Crystal record: Ba3As2Bi (P-62m)

This crystal was modelled from Ba3As2P (P-62m) by replacing P by Bi.

Method
VASP relaxed the cell in r2SCAN, with PBE PAW potentials (As, Ba_sv_GW, Bi_d), a 520 eV cutoff, Gaussian smearing of 0.02 eV. That geometry also served for the hybrid HSE06 (VASP). A copy was also relaxed with PBEsol (VASP) and the machine-learned potential PET-OMat-S+D3(BJ).

Computing times, on virtual CPUs of a shared AMD EPYC server
Method | k-points | One run
r2SCAN (VASP) | 4×4×4 | not given
r2SCAN (GPAW) | 4×4×4 | 7 min on 8 CPUs
PBEsol (VASP) | 4×4×4 | not given
SCAN (VASP) | 4×4×4 | not given
rMS-RPBEl (VASP) | 4×4×4 | not given
B3PW91 (VASP) | 2×2×2 | not given
HSE06 (VASP) | 3×3×3 | not given
PET-OMat-S+D3(BJ) | n/a | under 1 s on 1 CPU
One run is the wall time to compute the 12-atom cell from scratch, at fixed geometry with those k-points, plus any analysis of its bands, orbitals and charges, which differs between methods. Semilocal runs correct the energies, forces and stresses of HSE06 (VASP) for a coarse k-mesh, and a single run's time leaves them out.

Spin-orbit coupling is left out of the properties listed below, though the crystal holds Bi. The HSE06 k-mesh is coarse, which can put its gap about 0.05 eV off.

Structure
{"space_group": "P-62m (No. 189)", "abc_angstrom": [9.034, 9.034, 6.725], "angles": [90, 90, 120], "sites": [["Bi", "2e", 0, 0, 0.2784], ["As", "4h", 0.3333, 0.6667, 0.1934], ["Ba", "3f", 0, 0.3319, 0], ["Ba", "3g", 0, 0.6325, 0.5]]}

Properties
Property | Method and value
Band gap (eV) | r2SCAN gives 0.33, HSE06 gives 0.61, PBEsol gives 0.02
Formation energy (eV/atom) | r2SCAN gives −1.204, PBEsol gives −0.985, PET-OMat-S+D3(BJ) gives −0.922
Volume per atom (Å³) | r2SCAN gives 39.61, PBEsol gives 37.92, PET-OMat-S+D3(BJ) gives 38.65
Bulk modulus (GPa) | r2SCAN gives 32, PBEsol gives 34, PET-OMat-S+D3(BJ) gives 31
Harmonic-mean electron mass (m_e) | r2SCAN gives 0.314
Harmonic-mean hole mass (m_e) | r2SCAN gives 0.68

In r2SCAN the gap is indirect; the valence edge is mainly Bi p and As p; the conduction edge is mainly As p and As s. The hybrid B3PW91 in the program VASP disagrees on the band gap, giving 1.07 eV.

Stability
At 0 K, PBEsol finds no imaginary vibration at the zone centre.